Computed properties of NbMo2Se2Te4 (P-6m2)

NbMo2Se2Te4 was derived from WMo2Se2Te4 (P-6m2) by replacing W by Nb.

The geometry is from r2SCAN+rVV10 (our DFT code, 500 eV cutoff) under symmetry constraints. Single-point runs followed with the hybrid HSE06 (our DFT code). Values from rVV10 (our DFT code) follow a separate relaxation.

Computing times, on virtual CPUs of a shared AMD EPYC server
Method | k-points | One run
r2SCAN+rVV10 (our DFT code) | 11×11×2 | 1.7 min on 1 CPU
rVV10 (our DFT code) | 11×11×2 | 1.7 min on 1 CPU
r2SCAN (our DFT code) | 11×11×2 | 72 s on 1 CPU
HSE06 (our DFT code) | 10×10×2 | 2.9 min on 8 CPUs
One run is the wall time to compute the 9-atom cell from scratch, at fixed geometry with those k-points, plus any analysis of its bands, orbitals and charges, which differs between methods.

HSE06 tends to make a metal's bands too wide and its moments too large, so a GGA is often nearer to measurement. The density of states is a broadened average over interpolated bands, and can be 20% or more from the value at the Fermi level itself.

The crystal is hexagonal (P-6m2). Its primitive cell in extended XYZ format, in Å:
9
Lattice="1.7564 -3.0422 0 1.7564 3.0422 0 0 0 21.2759" pbc="T T T"
Se 1.756 1.014 1.646
Se 1.756 1.014 19.63
Mo 1.756 1.014 6.716
Mo 1.756 1.014 14.56
Te 0 0 4.91
Te 0 0 16.366
Te 0 0 8.522
Te 0 0 12.754
Nb 0 0 0

Formation energy (eV/atom): r2SCAN+rVV10 gives −0.524, rVV10 gives −0.375
Volume per atom (Å³): r2SCAN+rVV10 gives 25.26, rVV10 gives 25.93
Density of states at E_F (states/eV per atom): r2SCAN+rVV10 gives 0.50, HSE06 gives 0.42, rVV10 gives 0.54
Highest phonon at Γ (cm⁻¹): r2SCAN+rVV10 gives 291, rVV10 gives 272

It has no band gap in r2SCAN+rVV10, and the states at the Fermi level are mainly Nb d and Mo d. It has none in HSE06 either. The hybrid HSE06 in the program VASP has no result, as it failed a test of convergence.

At 0 K, r2SCAN+rVV10 finds no imaginary vibration at the zone centre, though rVV10 finds a vibration that is very soft or unstable.